Relaxed structures: Ba5SrTi4O14

A uniaxial stress strained Ba5SrTi4O14 along [001]. Positive strain is tensile. Indices refer to the conventional cell of the ordered crystal (Amm2). On the tetragonal axes of the simpler crystal in which Ba and Sr aren't told apart, [001] is of the type <001>. The atoms and the rest of the lattice relaxed, so that the only stress is the imposed one.

Ba5SrTi4O14 (Amm2), relaxed in r2SCAN (VASP):
{"group": "Amm2", "cell": {"a": 5.647, "b": 5.647, "c": 21.175}, "sites": [["Ba", "2a", 0, 0, 0.0002], ["Ba", "2a", 0, 0, 0.1851], ["Ba", "2a", 0, 0, 0.8148], ["Ba", "2b", 0.5, 0, 0.3147], ["Ba", "2b", 0.5, 0, 0.4998], ["O", "2a", 0, 0, 0.3136], ["O", "2a", 0, 0, 0.5006], ["O", "2a", 0, 0, 0.6879], ["O", "2b", 0.5, 0, 0.0005], ["O", "2b", 0.5, 0, 0.1878], ["O", "2b", 0.5, 0, 0.8104], ["O", "8f", 0.2505, 0.2494, 0.905], ["O", "8f", 0.252, 0.2479, 0.5964], ["Sr", "2b", 0.5, 0, 0.6788], ["Ti", "2a", 0, 0, 0.4045], ["Ti", "2a", 0, 0, 0.5964], ["Ti", "2b", 0.5, 0, 0.096], ["Ti", "2b", 0.5, 0, 0.9034]]}

Ba5SrTi4O14 (Amm2), -0.5% uniaxial strain along [001], relaxed in r2SCAN (VASP):
{"group": "Amm2", "cell": {"a": 5.654, "b": 5.654, "c": 21.064}, "sites": [["Ba", "2a", 0, 0, 0.0002], ["Ba", "2a", 0, 0, 0.1851], ["Ba", "2a", 0, 0, 0.8148], ["Ba", "2b", 0.5, 0, 0.3147], ["Ba", "2b", 0.5, 0, 0.4998], ["O", "2a", 0, 0, 0.3133], ["O", "2a", 0, 0, 0.5006], ["O", "2a", 0, 0, 0.6882], ["O", "2b", 0.5, 0, 0.0004], ["O", "2b", 0.5, 0, 0.188], ["O", "2b", 0.5, 0, 0.8098], ["O", "8f", 0.2505, 0.2493, 0.9049], ["O", "8f", 0.252, 0.2478, 0.5964], ["Sr", "2b", 0.5, 0, 0.6792], ["Ti", "2a", 0, 0, 0.4045], ["Ti", "2a", 0, 0, 0.5966], ["Ti", "2b", 0.5, 0, 0.0961], ["Ti", "2b", 0.5, 0, 0.9032]]}

Ba5SrTi4O14 (Amm2), -0.5% uniaxial strain along [001], relaxed in PBEsol (Quantum ESPRESSO):
{"group": "Amm2", "cell": {"a": 5.625, "b": 5.625, "c": 20.953}, "sites": [["Ba", "2a", 0, 0, 0.0002], ["Ba", "2a", 0, 0, 0.185], ["Ba", "2a", 0, 0, 0.8149], ["Ba", "2b", 0.5, 0, 0.3148], ["Ba", "2b", 0.5, 0, 0.4998], ["O", "2a", 0, 0, 0.313], ["O", "2a", 0, 0, 0.5006], ["O", "2a", 0, 0, 0.6884], ["O", "2b", 0.5, 0, 0.0005], ["O", "2b", 0.5, 0, 0.1882], ["O", "2b", 0.5, 0, 0.8096], ["O", "8f", 0.2505, 0.2493, 0.905], ["O", "8f", 0.2522, 0.2475, 0.5965], ["Sr", "2b", 0.5, 0, 0.6786], ["Ti", "2a", 0, 0, 0.4044], ["Ti", "2a", 0, 0, 0.5967], ["Ti", "2b", 0.5, 0, 0.0962], ["Ti", "2b", 0.5, 0, 0.903]]}

Ba5SrTi4O14 (Amm2), +0.5% uniaxial strain along [001], relaxed in r2SCAN (VASP):
{"group": "Amm2", "cell": {"a": 5.641, "b": 5.641, "c": 21.276}, "sites": [["Ba", "2a", 0, 0, 0.0002], ["Ba", "2a", 0, 0, 0.185], ["Ba", "2a", 0, 0, 0.8149], ["Ba", "2b", 0.5, 0, 0.3148], ["Ba", "2b", 0.5, 0, 0.4997], ["O", "2a", 0, 0, 0.3139], ["O", "2a", 0, 0, 0.5006], ["O", "2a", 0, 0, 0.6876], ["O", "2b", 0.5, 0, 0.0007], ["O", "2b", 0.5, 0, 0.1875], ["O", "2b", 0.5, 0, 0.8109], ["O", "8f", 0.2505, 0.2494, 0.9051], ["O", "8f", 0.2519, 0.2479, 0.5963], ["Sr", "2b", 0.5, 0, 0.6784], ["Ti", "2a", 0, 0, 0.4046], ["Ti", "2a", 0, 0, 0.5963], ["Ti", "2b", 0.5, 0, 0.0959], ["Ti", "2b", 0.5, 0, 0.9034]]}

Ba5SrTi4O14 (Amm2), +0.5% uniaxial strain along [001], relaxed in PBEsol (Quantum ESPRESSO):
{"group": "Amm2", "cell": {"a": 5.612, "b": 5.612, "c": 21.164}, "sites": [["Ba", "2a", 0, 0, 0.0002], ["Ba", "2a", 0, 0, 0.1849], ["Ba", "2a", 0, 0, 0.815], ["Ba", "2b", 0.5, 0, 0.3148], ["Ba", "2b", 0.5, 0, 0.4997], ["O", "2a", 0, 0, 0.3136], ["O", "2a", 0, 0, 0.5006], ["O", "2a", 0, 0, 0.6879], ["O", "2b", 0.5, 0, 0.0009], ["O", "2b", 0.5, 0, 0.1877], ["O", "2b", 0.5, 0, 0.8107], ["O", "8f", 0.2505, 0.2493, 0.9052], ["O", "8f", 0.2521, 0.2475, 0.5964], ["Sr", "2b", 0.5, 0, 0.6777], ["Ti", "2a", 0, 0, 0.4046], ["Ti", "2a", 0, 0, 0.5965], ["Ti", "2b", 0.5, 0, 0.0958], ["Ti", "2b", 0.5, 0, 0.9031]]}

Ba5SrTi4O14 (Amm2), +1% uniaxial strain along [001], relaxed in r2SCAN (VASP):
{"group": "Amm2", "cell": {"a": 5.634, "b": 5.635, "c": 21.382}, "sites": [["Ba", "2a", 0, 0, 0.0002], ["Ba", "2a", 0, 0, 0.1849], ["Ba", "2a", 0, 0, 0.815], ["Ba", "2b", 0.5, 0, 0.3148], ["Ba", "2b", 0.5, 0, 0.4997], ["O", "2a", 0, 0, 0.3143], ["O", "2a", 0, 0, 0.5006], ["O", "2a", 0, 0, 0.6873], ["O", "2b", 0.5, 0, 0.0009], ["O", "2b", 0.5, 0, 0.1872], ["O", "2b", 0.5, 0, 0.8115], ["O", "8f", 0.2505, 0.2493, 0.9052], ["O", "8f", 0.2518, 0.2478, 0.5962], ["Sr", "2b", 0.5, 0, 0.6779], ["Ti", "2a", 0, 0, 0.4047], ["Ti", "2a", 0, 0, 0.5962], ["Ti", "2b", 0.5, 0, 0.0957], ["Ti", "2b", 0.5, 0, 0.9034]]}

Ba5SrTi4O14 (Amm2), +1% uniaxial strain along [001], relaxed in PBEsol (Quantum ESPRESSO):
{"group": "Amm2", "cell": {"a": 5.605, "b": 5.606, "c": 21.269}, "sites": [["Ba", "2a", 0, 0, 0.0002], ["Ba", "2a", 0, 0, 0.1848], ["Ba", "2a", 0, 0, 0.8151], ["Ba", "2b", 0.5, 0, 0.3149], ["Ba", "2b", 0.5, 0, 0.4996], ["O", "2a", 0, 0, 0.314], ["O", "2a", 0, 0, 0.5005], ["O", "2a", 0, 0, 0.6876], ["O", "2b", 0.5, 0, 0.0011], ["O", "2b", 0.5, 0, 0.1874], ["O", "2b", 0.5, 0, 0.8114], ["O", "8f", 0.2505, 0.2493, 0.9053], ["O", "8f", 0.252, 0.2475, 0.5963], ["Sr", "2b", 0.5, 0, 0.6772], ["Ti", "2a", 0, 0, 0.4047], ["Ti", "2a", 0, 0, 0.5964], ["Ti", "2b", 0.5, 0, 0.0956], ["Ti", "2b", 0.5, 0, 0.9031]]}

Ba5SrTi4O14 (Amm2), +1% uniaxial strain along [001], other dimensions held, relaxed in r2SCAN (VASP):
{"group": "Amm2", "cell": {"a": 5.647, "b": 5.647, "c": 21.382}, "sites": [["Ba", "2a", 0, 0, 0.0002], ["Ba", "2a", 0, 0, 0.1847], ["Ba", "2a", 0, 0, 0.8151], ["Ba", "2b", 0.5, 0, 0.315], ["Ba", "2b", 0.5, 0, 0.4997], ["O", "2a", 0, 0, 0.3144], ["O", "2a", 0, 0, 0.5006], ["O", "2a", 0, 0, 0.6872], ["O", "2b", 0.5, 0, 0.0009], ["O", "2b", 0.5, 0, 0.1871], ["O", "2b", 0.5, 0, 0.8116], ["O", "8f", 0.2505, 0.2494, 0.9053], ["O", "8f", 0.2518, 0.2479, 0.5962], ["Sr", "2b", 0.5, 0, 0.6777], ["Ti", "2a", 0, 0, 0.4047], ["Ti", "2a", 0, 0, 0.5962], ["Ti", "2b", 0.5, 0, 0.0957], ["Ti", "2b", 0.5, 0, 0.9035]]}

Ba5SrTi4O14 (Amm2), +1% uniaxial strain along [001], other dimensions held, relaxed in PBEsol (Quantum ESPRESSO):
{"group": "Amm2", "cell": {"a": 5.618, "b": 5.618, "c": 21.269}, "sites": [["Ba", "2a", 0, 0, 0.0002], ["Ba", "2a", 0, 0, 0.1846], ["Ba", "2a", 0, 0, 0.8153], ["Ba", "2b", 0.5, 0, 0.315], ["Ba", "2b", 0.5, 0, 0.4996], ["O", "2a", 0, 0, 0.3141], ["O", "2a", 0, 0, 0.5005], ["O", "2a", 0, 0, 0.6875], ["O", "2b", 0.5, 0, 0.0012], ["O", "2b", 0.5, 0, 0.1873], ["O", "2b", 0.5, 0, 0.8115], ["O", "8f", 0.2505, 0.2493, 0.9053], ["O", "8f", 0.252, 0.2475, 0.5963], ["Sr", "2b", 0.5, 0, 0.677], ["Ti", "2a", 0, 0, 0.4047], ["Ti", "2a", 0, 0, 0.5964], ["Ti", "2b", 0.5, 0, 0.0956], ["Ti", "2b", 0.5, 0, 0.9031]]}
